Relaxed structures: W2Mo3AlN6

One point defect at a time was put into W2Mo3AlN6: W vacancy (site 1 of 2); W vacancy (site 2 of 2). The perfect cell has 48 atoms. Its lattice was held, and the atoms relaxed.

A neutral W vacancy (site 1 of 2) in W2Mo3AlN6 (P3m1), 48-atom cell, relaxed in r2SCAN:
{"group": "P3m1", "cell": {"a": 5.916, "c": 18.234}, "sites": [["Al", "1a", 0, 0, 0.2122], ["Al", "3d", 0.5003, 0.0006, 0.2081], ["Mo", "1a", 0, 0, 0.5501], ["Mo", "1c", "2/3", "1/3", 0.3768], ["Mo", "1c", "2/3", "1/3", 0.7253], ["Mo", "3d", 0.169, 0.3379, 0.3786], ["Mo", "3d", 0.1706, 0.3412, 0.7177], ["Mo", "3d", 0.5022, 0.0043, 0.5469], ["N", "1a", 0, 0, 0.0182], ["N", "1a", 0, 0, 0.3149], ["N", "1a", 0, 0, 0.6572], ["N", "1c", "2/3", "1/3", 0.1731], ["N", "1c", "2/3", "1/3", 0.4848], ["N", "1c", "2/3", "1/3", 0.8359], ["N", "3d", 0.0004, 0.5002, 0.312], ["N", "3d", 0.1628, 0.3257, 0.8268], ["N", "3d", 0.1647, 0.3295, 0.1724], ["N", "3d", 0.1658, 0.3317, 0.4868], ["N", "3d", 0.5031, 0.0062, 0.988], ["N", "3d", 0.5095, 0.019, 0.6555], ["W", "1c", "2/3", "1/3", 0.0603], ["W", "3d", 0.0265, 0.5132, 0.8815], ["W", "3d", 0.1763, 0.3527, 0.0599]]}

A neutral W vacancy (site 1 of 2) in W2Mo3AlN6 (P3m1), 48-atom cell, relaxed in PBEsol:
{"group": "P3m1", "cell": {"a": 5.884, "c": 18.2}, "sites": [["Al", "1a", 0, 0, 0.2118], ["Al", "3d", 0.5003, 0.0006, 0.2088], ["Mo", "1a", 0, 0, 0.5492], ["Mo", "1c", "2/3", "1/3", 0.3779], ["Mo", "1c", "2/3", "1/3", 0.7243], ["Mo", "3d", 0.1678, 0.3356, 0.3789], ["Mo", "3d", 0.1688, 0.3375, 0.7177], ["Mo", "3d", 0.5014, 0.0029, 0.5474], ["N", "1a", 0, 0, 0.0166], ["N", "1a", 0, 0, 0.3144], ["N", "1a", 0, 0, 0.6561], ["N", "1c", "2/3", "1/3", 0.1721], ["N", "1c", "2/3", "1/3", 0.4859], ["N", "1c", "2/3", "1/3", 0.8337], ["N", "3d", 0.0002, 0.5001, 0.313], ["N", "3d", 0.1637, 0.3274, 0.8265], ["N", "3d", 0.1651, 0.3301, 0.1712], ["N", "3d", 0.1664, 0.3329, 0.4871], ["N", "3d", 0.5031, 0.0062, 0.9886], ["N", "3d", 0.5085, 0.017, 0.6559], ["W", "1c", "2/3", "1/3", 0.0601], ["W", "3d", 0.0222, 0.5111, 0.8817], ["W", "3d", 0.1759, 0.3518, 0.0595]]}

A neutral W vacancy (site 1 of 2) in W2Mo3AlN6 (P3m1), 48-atom cell, relaxed in r2SCAN+SOC:
{"group": "P3m1", "cell": {"a": 5.918, "c": 18.23}, "sites": [["Al", "1a", 0, 0, 0.2121], ["Al", "3d", 0.5003, 0.0006, 0.2079], ["Mo", "1a", 0, 0, 0.5509], ["Mo", "1c", "2/3", "1/3", 0.3766], ["Mo", "1c", "2/3", "1/3", 0.7255], ["Mo", "3d", 0.1691, 0.3382, 0.3786], ["Mo", "3d", 0.1722, 0.3443, 0.7179], ["Mo", "3d", 0.5024, 0.0047, 0.5468], ["N", "1a", 0, 0, 0.0183], ["N", "1a", 0, 0, 0.315], ["N", "1a", 0, 0, 0.6584], ["N", "1c", "2/3", "1/3", 0.173], ["N", "1c", "2/3", "1/3", 0.4846], ["N", "1c", "2/3", "1/3", 0.8365], ["N", "3d", 0.0005, 0.5003, 0.3119], ["N", "3d", 0.1619, 0.3238, 0.8269], ["N", "3d", 0.1647, 0.3294, 0.1722], ["N", "3d", 0.1652, 0.3303, 0.487], ["N", "3d", 0.5035, 0.007, 0.9877], ["N", "3d", 0.5101, 0.0202, 0.6555], ["W", "1c", "2/3", "1/3", 0.0601], ["W", "3d", 0.0273, 0.5137, 0.8812], ["W", "3d", 0.1765, 0.3529, 0.0596]]}

A neutral W vacancy (site 2 of 2) in W2Mo3AlN6 (P3m1), 48-atom cell, relaxed in r2SCAN:
{"group": "P3m1", "cell": {"a": 5.916, "c": 18.234}, "sites": [["Al", "1b", "1/3", "2/3", 0.2067], ["Al", "3d", 0.327, 0.1635, 0.2067], ["Mo", "1a", 0, 0, 0.3755], ["Mo", "1a", 0, 0, 0.7174], ["Mo", "1b", "1/3", "2/3", 0.5465], ["Mo", "3d", 0.0001, 0.5001, 0.3762], ["Mo", "3d", 0.002, 0.501, 0.7191], ["Mo", "3d", 0.3326, 0.1663, 0.546], ["N", "1a", 0, 0, 0.174], ["N", "1a", 0, 0, 0.4833], ["N", "1a", 0, 0, 0.8259], ["N", "1b", "1/3", "2/3", 0.0099], ["N", "1b", "1/3", "2/3", 0.3096], ["N", "1b", "1/3", "2/3", 0.6559], ["N", "3d", 0.0023, 0.5011, 0.4843], ["N", "3d", 0.0111, 0.5056, 0.8289], ["N", "3d", 0.3277, 0.1639, 0.0005], ["N", "3d", 0.3352, 0.1676, 0.656], ["N", "3d", 0.3369, 0.1685, 0.3112], ["N", "3d", 0.5002, 0.0004, 0.1674], ["W", "1b", "1/3", "2/3", 0.8995], ["W", "3d", 0.3305, 0.1653, 0.8919], ["W", "3d", 0.5162, 0.0324, 0.0563]]}

A neutral W vacancy (site 2 of 2) in W2Mo3AlN6 (P3m1), 48-atom cell, relaxed in PBEsol:
{"group": "P3m1", "cell": {"a": 5.884, "c": 18.2}, "sites": [["Al", "1b", "1/3", "2/3", 0.2068], ["Al", "3d", 0.3273, 0.1637, 0.207], ["Mo", "1a", 0, 0, 0.3762], ["Mo", "1a", 0, 0, 0.7179], ["Mo", "1b", "1/3", "2/3", 0.547], ["Mo", "3d", 0, 0.5, 0.3768], ["Mo", "3d", 0.0012, 0.5006, 0.7188], ["Mo", "3d", 0.333, 0.1665, 0.5464], ["N", "1a", 0, 0, 0.1723], ["N", "1a", 0, 0, 0.4843], ["N", "1a", 0, 0, 0.8266], ["N", "1b", "1/3", "2/3", 0.007], ["N", "1b", "1/3", "2/3", 0.3104], ["N", "1b", "1/3", "2/3", 0.6561], ["N", "3d", 0.0026, 0.5013, 0.4849], ["N", "3d", 0.0104, 0.5052, 0.8286], ["N", "3d", 0.3252, 0.1626, 0.0005], ["N", "3d", 0.3344, 0.1672, 0.656], ["N", "3d", 0.3365, 0.1682, 0.3118], ["N", "3d", 0.5005, 0.001, 0.1665], ["W", "1b", "1/3", "2/3", 0.8978], ["W", "3d", 0.3317, 0.1659, 0.892], ["W", "3d", 0.5132, 0.0264, 0.0558]]}

A neutral W vacancy (site 2 of 2) in W2Mo3AlN6 (P3m1), 48-atom cell, relaxed in r2SCAN+SOC:
{"group": "P3m1", "cell": {"a": 5.918, "c": 18.23}, "sites": [["Al", "1c", "2/3", "1/3", 0.2066], ["Al", "3d", 0.1698, 0.3397, 0.2067], ["Mo", "1b", "1/3", "2/3", 0.3754], ["Mo", "1b", "1/3", "2/3", 0.7173], ["Mo", "1c", "2/3", "1/3", 0.5464], ["Mo", "3d", 0.167, 0.3341, 0.546], ["Mo", "3d", 0.3336, 0.1668, 0.3762], ["Mo", "3d", 0.3354, 0.1677, 0.719], ["N", "1b", "1/3", "2/3", 0.1741], ["N", "1b", "1/3", "2/3", 0.4834], ["N", "1b", "1/3", "2/3", 0.826], ["N", "1c", "2/3", "1/3", 0.0102], ["N", "1c", "2/3", "1/3", 0.3095], ["N", "1c", "2/3", "1/3", 0.6558], ["N", "3d", 0.1649, 0.3297, 0.3112], ["N", "3d", 0.1657, 0.3313, 0.6559], ["N", "3d", 0.1697, 0.3394, 0.0007], ["N", "3d", 0.3331, 0.1665, 0.1673], ["N", "3d", 0.3354, 0.1677, 0.4843], ["N", "3d", 0.3441, 0.1721, 0.829], ["W", "1c", "2/3", "1/3", 0.8994], ["W", "3d", 0.1681, 0.3361, 0.892], ["W", "3d", 0.3007, 0.1503, 0.0563]]}
